Relaxed structures: PbSe

In PbSe, one Se atom in 12 was replaced by Te or Bi. All runs used one cell of 24 atoms, in which the atoms and the lattice relaxed.

PbSe (Cmcm), relaxed in LDA (CP2K):
{"group": "Cmcm", "cell": {"a": 4.204, "b": 11.681, "c": 4.326}, "sites": [["Pb", "4c", 0, 0.3714, 0.25], ["Se", "4c", 0, 0.1349, 0.25]]}

Te substituting for Se in PbSe (Cmcm), 1 in 12, relaxed in rev-vdW-DF2 (VASP):
{"group": "Imm2", "cell": {"a": 8.986, "b": 12.909, "c": 12.064}, "sites": [["Pb", "2a", 0, 0, 0.2547], ["Pb", "2b", 0, 0.5, 0.7486], ["Pb", "4c", 0.245, 0, 0.9964], ["Pb", "4d", 0, 0.1671, 0.7552], ["Pb", "4d", 0, 0.3354, 0.2531], ["Pb", "8e", 0.2409, 0.1723, 0.4945], ["Se", "2a", 0, 0, 0.4905], ["Se", "4c", 0.2474, 0, 0.7611], ["Se", "4d", 0, 0.1684, 0.9907], ["Se", "4d", 0, 0.3397, 0.4904], ["Se", "8e", 0.249, 0.1672, 0.2585], ["Te", "2b", 0, 0.5, 0.0006]]}

Te substituting for Se in PbSe (Cmcm), 1 in 12, relaxed in LDA (CP2K):
{"group": "Imm2", "cell": {"a": 8.697, "b": 12.676, "c": 11.751}, "sites": [["Pb", "2a", 0, 0, 0.2545], ["Pb", "2b", 0, 0.5, 0.7484], ["Pb", "4c", 0.2449, 0, 0.9962], ["Pb", "4d", 0, 0.1671, 0.7548], ["Pb", "4d", 0, 0.3351, 0.2538], ["Pb", "8e", 0.2409, 0.1723, 0.4946], ["Se", "2a", 0, 0, 0.4896], ["Se", "4c", 0.2471, 0, 0.7618], ["Se", "4d", 0, 0.1684, 0.9897], ["Se", "4d", 0, 0.3396, 0.4899], ["Se", "8e", 0.2487, 0.1673, 0.2593], ["Te", "2b", 0, 0.5, 0.9996]]}

Bi substituting for Se in PbSe (Cmcm), 1 in 12, relaxed in rev-vdW-DF2 (VASP):
{"group": "Imm2", "cell": {"a": 8.999, "b": 12.826, "c": 12.142}, "sites": [["Bi", "2b", 0, 0.5, 0.0239], ["Pb", "2a", 0, 0, 0.2534], ["Pb", "2b", 0, 0.5, 0.7626], ["Pb", "4c", 0.2461, 0, 0.9986], ["Pb", "4d", 0, 0.1653, 0.7534], ["Pb", "4d", 0, 0.3343, 0.2542], ["Pb", "8e", 0.2411, 0.1718, 0.4872], ["Se", "2a", 0, 0, 0.4892], ["Se", "4c", 0.2478, 0, 0.7644], ["Se", "4d", 0, 0.1694, 0.9892], ["Se", "4d", 0, 0.3399, 0.4954], ["Se", "8e", 0.2487, 0.1676, 0.2529]]}

Bi substituting for Se in PbSe (Cmcm), 1 in 12, relaxed in LDA (CP2K):
{"group": "Imm2", "cell": {"a": 8.706, "b": 12.589, "c": 11.839}, "sites": [["Bi", "2b", 0, 0.5, 0.0224], ["Pb", "2a", 0, 0, 0.2536], ["Pb", "2b", 0, 0.5, 0.7628], ["Pb", "4c", 0.2469, 0, 0.9981], ["Pb", "4d", 0, 0.1655, 0.7535], ["Pb", "4d", 0, 0.3343, 0.2556], ["Pb", "8e", 0.2423, 0.1712, 0.4867], ["Se", "2a", 0, 0, 0.4886], ["Se", "4c", 0.2478, 0, 0.765], ["Se", "4d", 0, 0.1692, 0.9886], ["Se", "4d", 0, 0.3394, 0.4953], ["Se", "8e", 0.2486, 0.1676, 0.2534]]}
